Hf3TaP (Pm-3m)

Hf3TaP was built from Hf3TaN (Pm-3m) by replacing N by P.

Our DFT code relaxed the cell in r2SCAN, with our DFT code's soft PAW datasets, plane waves to 500 eV, Gaussian smearing of 0.1 eV. A copy was also relaxed with the hybrid HSE06 (our DFT code), PBEsol (our DFT code) and the machine-learned potential MACE-MPA-0.

Computing times, on virtual CPUs of a shared Intel Xeon server
Method | k-points | One run
r2SCAN (our DFT code) | 9×9×9 | 76 s on 1 CPU
r2SCAN (VASP) | 9×9×9 | not given
PBEsol (our DFT code) | 9×9×9 | 36 s on 1 CPU
r2SCAN (our DFT code, second run) | 9×9×9 | 23 s on 1 CPU
HSE06 (our DFT code) | 7×7×7 | 44 s on 6 CPUs
MACE-MPA-0 | n/a | under 1 s on 1 CPU
One run is the wall time to compute the 5-atom cell from scratch, at fixed geometry with those k-points, plus any analysis of its bands, orbitals and charges, which differs between methods.

A machine-learned potential finds that this structure, once disturbed, distorts and gains at least 325 meV per atom. The formation energy's elemental references include orthorhombic P. HSE06 tends to make a metal's bands too wide and its moments too large, so a GGA is often nearer to measurement. The density of states is a broadened average over interpolated bands, and can be 20% or more from the value at the Fermi level itself.

{"space_group": "Pm-3m (No. 221)", "abc_angstrom": [4.763, 4.763, 4.763], "angles": [90, 90, 90], "sites": [["P", "1b", 0.5, 0.5, 0.5], ["Hf", "3c", 0, 0.5, 0.5], ["Ta", "1a", 0, 0, 0]]}

Formation energy (eV/atom): r2SCAN gives −0.058, HSE06 gives −0.084, PBEsol gives −0.002, MACE-MPA-0 gives −0.021
Volume per atom (Å³): r2SCAN gives 21.61, HSE06 gives 21.67, PBEsol gives 21.17, MACE-MPA-0 gives 21.36
Bulk modulus (GPa): HSE06 gives 138, PBEsol gives 137, MACE-MPA-0 gives 144
Density of states at E_F (states/eV per atom): r2SCAN gives 0.53, HSE06 gives 0.40, PBEsol gives 0.70
Shear modulus (GPa): HSE06 gives 76, PBEsol gives 69, MACE-MPA-0 gives 32
Debye temperature from elasticity (K): HSE06 gives 307, PBEsol gives 291, MACE-MPA-0 gives 200

It has no band gap in r2SCAN, and the states at the Fermi level are mainly Ta d and Hf d. It has none in HSE06 either.

At 0 K, r2SCAN finds no imaginary vibration at the zone centre, though PBEsol finds a vibration that is very soft or unstable.